Relaxed structures: ScPt2Zn

One point defect at a time was put into ScPt2Zn: Zn-on-Sc antisite; Pt-on-Sc antisite; Sc-on-Pt antisite. The perfect cell has 32 atoms. Its lattice was held, and the atoms relaxed.

ScPt2Zn (I4/mmm), relaxed in PBEsol:
{"group": "I4/mmm", "cell": {"a": 4.067, "c": 7.413}, "sites": [["Pt", "4d", 0, 0.5, 0.25], ["Sc", "2a", 0, 0, 0], ["Zn", "2b", 0, 0, 0.5]]}

ScPt2Zn (I4/mmm), relaxed in r2SCAN+SOC:
{"group": "I4/mmm", "cell": {"a": 4.096, "c": 7.434}, "sites": [["Pt", "4d", 0, 0.5, 0.25], ["Sc", "2a", 0, 0, 0], ["Zn", "2b", 0, 0, 0.5]]}

A neutral Zn-on-Sc antisite in ScPt2Zn (I4/mmm), 32-atom cell, relaxed in r2SCAN:
{"group": "I4/mmm", "cell": {"a": 8.206, "c": 14.858}, "sites": [["Pt", "16n", 0, 0.2456, 0.1241], ["Pt", "16n", 0, 0.2497, 0.3758], ["Sc", "2b", 0, 0, 0.5], ["Sc", "4c", 0, 0.5, 0], ["Sc", "8f", 0.25, 0.25, 0.25], ["Zn", "2a", 0, 0, 0], ["Zn", "4d", 0, 0.5, 0.25], ["Zn", "4e", 0, 0, 0.2509], ["Zn", "8h", 0.2456, 0.2456, 0]]}

A neutral Zn-on-Sc antisite in ScPt2Zn (I4/mmm), 32-atom cell, relaxed in PBEsol:
{"group": "I4/mmm", "cell": {"a": 8.134, "c": 14.826}, "sites": [["Pt", "16n", 0, 0.2458, 0.1241], ["Pt", "16n", 0, 0.2498, 0.3757], ["Sc", "2b", 0, 0, 0.5], ["Sc", "4c", 0, 0.5, 0], ["Sc", "8f", 0.25, 0.25, 0.25], ["Zn", "2a", 0, 0, 0], ["Zn", "4d", 0, 0.5, 0.25], ["Zn", "4e", 0, 0, 0.2508], ["Zn", "8h", 0.2462, 0.2462, 0]]}

A neutral Zn-on-Sc antisite in ScPt2Zn (I4/mmm), 32-atom cell, relaxed in r2SCAN+SOC:
{"group": "I4/mmm", "cell": {"a": 8.191, "c": 14.868}, "sites": [["Pt", "16n", 0, 0.2455, 0.124], ["Pt", "16n", 0, 0.2498, 0.3758], ["Sc", "2b", 0, 0, 0.5], ["Sc", "4c", 0, 0.5, 0], ["Sc", "8f", 0.25, 0.25, 0.25], ["Zn", "2a", 0, 0, 0], ["Zn", "4d", 0, 0.5, 0.25], ["Zn", "4e", 0, 0, 0.2509], ["Zn", "8h", 0.2457, 0.2457, 0]]}

A neutral Pt-on-Sc antisite in ScPt2Zn (I4/mmm), 32-atom cell, relaxed in r2SCAN:
{"group": "I4/mmm", "cell": {"a": 8.206, "c": 14.858}, "sites": [["Pt", "2a", 0, 0, 0], ["Pt", "16n", 0, 0.2463, 0.1278], ["Pt", "16n", 0, 0.2491, 0.3765], ["Sc", "2b", 0, 0, 0.5], ["Sc", "4c", 0, 0.5, 0], ["Sc", "8f", 0.25, 0.25, 0.25], ["Zn", "4d", 0, 0.5, 0.25], ["Zn", "4e", 0, 0, 0.2527], ["Zn", "8h", 0.2398, 0.2398, 0]]}

A neutral Pt-on-Sc antisite in ScPt2Zn (I4/mmm), 32-atom cell, relaxed in PBEsol:
{"group": "I4/mmm", "cell": {"a": 8.134, "c": 14.826}, "sites": [["Pt", "2a", 0, 0, 0], ["Pt", "16n", 0, 0.2462, 0.1274], ["Pt", "16n", 0, 0.2494, 0.3763], ["Sc", "2b", 0, 0, 0.5], ["Sc", "4c", 0, 0.5, 0], ["Sc", "8f", 0.25, 0.25, 0.25], ["Zn", "4d", 0, 0.5, 0.25], ["Zn", "4e", 0, 0, 0.2526], ["Zn", "8h", 0.2411, 0.2411, 0]]}

A neutral Pt-on-Sc antisite in ScPt2Zn (I4/mmm), 32-atom cell, relaxed in r2SCAN+SOC:
{"group": "I4/mmm", "cell": {"a": 8.191, "c": 14.868}, "sites": [["Pt", "2a", 0, 0, 0], ["Pt", "16n", 0, 0.2462, 0.1274], ["Pt", "16n", 0, 0.2492, 0.3764], ["Sc", "2b", 0, 0, 0.5], ["Sc", "4c", 0, 0.5, 0], ["Sc", "8f", 0.25, 0.25, 0.25], ["Zn", "4d", 0, 0.5, 0.25], ["Zn", "4e", 0, 0, 0.2526], ["Zn", "8h", 0.2405, 0.2405, 0]]}

A neutral Sc-on-Pt antisite in ScPt2Zn (I4/mmm), 32-atom cell, relaxed in r2SCAN:
{"group": "I-4m2", "cell": {"a": 8.206, "c": 14.858}, "sites": [["Pt", "2a", 0, 0, 0], ["Pt", "2b", 0, 0, 0.5], ["Pt", "2c", 0, 0.5, 0.25], ["Pt", "4e", 0, 0, 0.2509], ["Pt", "4f", 0, 0.5, 0.5044], ["Pt", "8g", 0.2499, 0.2499, 0], ["Pt", "8h", 0.2434, 0.2566, 0.75], ["Sc", "2d", 0, 0.5, 0.75], ["Sc", "8i", 0, 0.2391, 0.8798], ["Sc", "8i", 0, 0.2519, 0.3735], ["Zn", "8i", 0, 0.246, 0.6207], ["Zn", "8i", 0, 0.2571, 0.1271]]}

A neutral Sc-on-Pt antisite in ScPt2Zn (I4/mmm), 32-atom cell, relaxed in PBEsol:
{"group": "I-4m2", "cell": {"a": 8.134, "c": 14.826}, "sites": [["Pt", "2a", 0, 0, 0], ["Pt", "2b", 0, 0, 0.5], ["Pt", "2c", 0, 0.5, 0.25], ["Pt", "4e", 0, 0, 0.2508], ["Pt", "4f", 0, 0.5, 0.5037], ["Pt", "8g", 0.25, 0.25, 0.5], ["Pt", "8h", 0.2441, 0.2559, 0.75], ["Sc", "2d", 0, 0.5, 0.75], ["Sc", "8i", 0, 0.2399, 0.8797], ["Sc", "8i", 0, 0.2518, 0.3737], ["Zn", "8i", 0, 0.2462, 0.6213], ["Zn", "8i", 0, 0.2563, 0.1267]]}

A neutral Sc-on-Pt antisite in ScPt2Zn (I4/mmm), 32-atom cell, relaxed in r2SCAN+SOC:
{"group": "I-4m2", "cell": {"a": 8.191, "c": 14.868}, "sites": [["Pt", "2a", 0, 0, 0], ["Pt", "2b", 0, 0, 0.5], ["Pt", "2c", 0, 0.5, 0.25], ["Pt", "4e", 0, 0, 0.2511], ["Pt", "4f", 0, 0.5, 0.5047], ["Pt", "8g", 0.2499, 0.2499, 0], ["Pt", "8h", 0.2441, 0.2559, 0.75], ["Sc", "2d", 0, 0.5, 0.75], ["Sc", "8i", 0, 0.239, 0.8796], ["Sc", "8i", 0, 0.252, 0.3737], ["Zn", "8i", 0, 0.2458, 0.6208], ["Zn", "8i", 0, 0.257, 0.1269]]}
